Relaxed structures: Pb2SSe

In Pb2SSe, one S atom in 6 (site 1 of 2) was replaced by P, As or Br. All runs used one cell of 24 atoms, in which the atoms and the lattice relaxed.

Pb2SSe (Pmmm), relaxed in r2SCAN:
{"group": "Pmmm", "cell": {"a": 4.292, "b": 6.084, "c": 12.895}, "sites": [["Pb", "1a", 0, 0, 0], ["Pb", "1h", 0.5, 0.5, 0.5], ["Pb", "2q", 0, 0, 0.3401], ["Pb", "2t", 0.5, 0.5, 0.1737], ["S", "1d", 0.5, 0, 0.5], ["S", "2r", 0, 0.5, 0.3373], ["Se", "1e", 0, 0.5, 0], ["Se", "2s", 0.5, 0, 0.1704]]}

Pb2SSe (Pmmm), relaxed in PBEsol:
{"group": "Pmmm", "cell": {"a": 4.24, "b": 6.011, "c": 12.74}, "sites": [["Pb", "1a", 0, 0, 0], ["Pb", "1h", 0.5, 0.5, 0.5], ["Pb", "2q", 0, 0, 0.3402], ["Pb", "2t", 0.5, 0.5, 0.1738], ["S", "1d", 0.5, 0, 0.5], ["S", "2r", 0, 0.5, 0.3373], ["Se", "1e", 0, 0.5, 0], ["Se", "2s", 0.5, 0, 0.1704]]}

P substituting for S (site 1 of 2) in Pb2SSe (Pmmm), 1 in 6, relaxed in r2SCAN:
24
Lattice="-4.253 6.0707 0 -4.253 -6.0707 0 4.253 0 12.9118" pbc="T T T"
Pb -4.253 0.01 0.008
Pb -4.253 6.061 0.008
Se -6.38 0 2.185
Se -2.127 0 2.185
Pb -2.152 -3.035 2.33
Pb -2.101 3.035 2.33
P -4.253 -3.035 4.345
S -4.253 3.035 4.346
Pb -4.253 -0.089 4.397
Pb 0 0.089 4.397
Pb -2.157 -3.035 6.408
S -6.38 0 6.449
S -2.127 0 6.449
Pb -2.096 3.035 6.408
Pb -4.253 0.022 8.512
Pb 0 -0.022 8.512
S 0 3.035 8.549
S 0 -3.035 8.59
Pb -2.129 -3.035 10.677
Se -2.127 0 10.702
Se 2.127 0 10.702
Pb -2.124 3.035 10.677
Se 0 -3.035 12.902
Se 0 3.035 12.873

P substituting for S (site 1 of 2) in Pb2SSe (Pmmm), 1 in 6, relaxed in PBEsol:
24
Lattice="-4.2005 5.999 0 -4.2005 -5.999 0 4.2005 0 12.7651" pbc="T T T"
Se -4.201 -2.999 0.003
Pb -4.201 0.009 0.005
Pb -4.201 5.99 0.005
Se -6.301 0 2.164
Se -2.1 0 2.164
Pb -2.127 -3 2.285
Pb -2.073 2.999 2.285
P -4.201 -2.999 4.302
Pb -4.201 -0.08 4.343
Pb 0 0.08 4.343
S -4.201 3 4.311
Pb -2.124 -3 6.326
Pb -2.076 2.999 6.326
S -2.1 0 6.382
S 2.1 0 6.382
Pb -4.201 0.018 8.411
Pb 0 -0.018 8.411
S 0 -3 8.495
S 0 2.999 8.468
Pb -2.106 -2.999 10.543
Pb -2.095 2.999 10.543
Se -2.1 0 10.586
Se 2.1 0 10.586
Se 0 2.999 12.744

As substituting for S (site 1 of 2) in Pb2SSe (Pmmm), 1 in 6, relaxed in r2SCAN:
24
Lattice="-4.2661 6.0814 0 -4.2661 -6.0814 0 4.2661 0 12.9353" pbc="T T T"
Pb -4.266 0.001 0.009
Pb 0 -0.001 0.009
Se -6.399 0 2.184
Se -2.133 0 2.184
Pb -2.132 -3.041 2.289
Pb -2.134 3.041 2.289
As -4.266 -3.041 4.349
Pb -4.266 -0.033 4.409
Pb 0 0.033 4.409
S -4.266 3.041 4.356
Pb -2.142 -3.041 6.453
S -2.133 0 6.468
S 2.133 0 6.468
Pb -2.125 3.041 6.453
Pb -4.266 0.006 8.535
Pb 0 -0.006 8.535
S 0 -3.041 8.621
S 0 3.041 8.572
Pb -2.132 -3.041 10.694
Se -2.133 0 10.721
Se 2.133 0 10.721
Pb -2.134 3.041 10.694
Se 0 -3.041 12.921
Se 0 3.041 12.882

As substituting for S (site 1 of 2) in Pb2SSe (Pmmm), 1 in 6, relaxed in PBEsol:
24
Lattice="-4.2125 6.0083 0 -4.2125 -6.0083 0 4.2125 0 12.7868" pbc="T T T"
Pb -4.213 0 0.006
Pb 0 0 0.006
Pb -2.103 -3.004 2.248
Se -6.319 0 2.163
Se -2.106 0 2.163
Pb -2.11 3.004 2.248
As -4.213 -3.004 4.301
S -4.213 3.004 4.317
Pb -4.213 -0.023 4.357
Pb 0 0.023 4.357
Pb -2.108 -3.004 6.377
S -2.106 0 6.397
S 2.106 0 6.397
Pb -2.105 3.004 6.377
Pb -4.213 0.002 8.432
Pb 0 -0.002 8.432
S 0 -3.004 8.521
S 0 3.004 8.484
Pb -2.107 -3.004 10.564
Se -2.106 0 10.603
Se 2.106 0 10.603
Pb -2.106 3.004 10.564
Se 0 3.004 12.743
Se 0 -3.004 12.781

Br substituting for S (site 1 of 2) in Pb2SSe (Pmmm), 1 in 6, relaxed in r2SCAN (doubtful: the k-mesh, or the interpolation on it, may be too coarse):
24
Lattice="-4.3779 6.1195 0 -4.3779 -6.1195 0 4.3779 0 12.8404" pbc="T T T"
Se -4.378 -3.06 0.002
Pb -2.098 -3.06 2.04
Pb -2.28 3.06 2.04
Se -6.567 0 2.203
Se -2.189 0 2.203
Br -4.378 -3.06 4.318
Pb 0 -0.205 4.374
Pb -4.378 0.205 4.374
S -4.378 3.06 4.353
S -2.189 0 6.444
S 2.189 0 6.444
Pb -2.087 -3.06 6.58
Pb -2.291 3.06 6.58
S 0 -3.06 8.525
Pb -4.378 -0.067 8.476
Pb 0 0.067 8.476
S 0 3.06 8.533
Pb -2.185 -3.06 10.587
Pb -2.193 3.06 10.587
Se -2.189 0 10.67
Se 2.189 0 10.67
Pb 0 -6.082 12.827
Pb 0 -0.038 12.827
Se 0 3.06 12.793

Br substituting for S (site 1 of 2) in Pb2SSe (Pmmm), 1 in 6, relaxed in PBEsol (doubtful: the k-mesh, or the interpolation on it, may be too coarse):
24
Lattice="-4.3239 6.0427 0 -4.3239 -6.0427 0 4.3239 0 12.6692" pbc="T T T"
Pb -2.068 -3.021 2.026
Pb -2.256 3.021 2.026
Se -6.486 0 2.171
Se -2.162 0 2.171
Br -4.324 -3.021 4.257
Pb 0 -0.187 4.327
Pb -4.324 0.187 4.327
S -4.324 3.021 4.283
S -2.162 0 6.349
S 2.162 0 6.349
Pb -2.068 -3.021 6.484
Pb -2.256 3.021 6.484
S 0 -3.021 8.42
Pb -4.324 -0.055 8.371
Pb 0 0.055 8.371
S 0 3.021 8.41
Pb -2.155 -3.021 10.448
Pb -2.169 3.021 10.448
Se -2.162 0 10.523
Se 2.162 0 10.523
Se 0 3.021 12.608
Pb 0 -6.01 12.665
Se 0 -3.021 12.666
Pb 0 -0.032 12.665
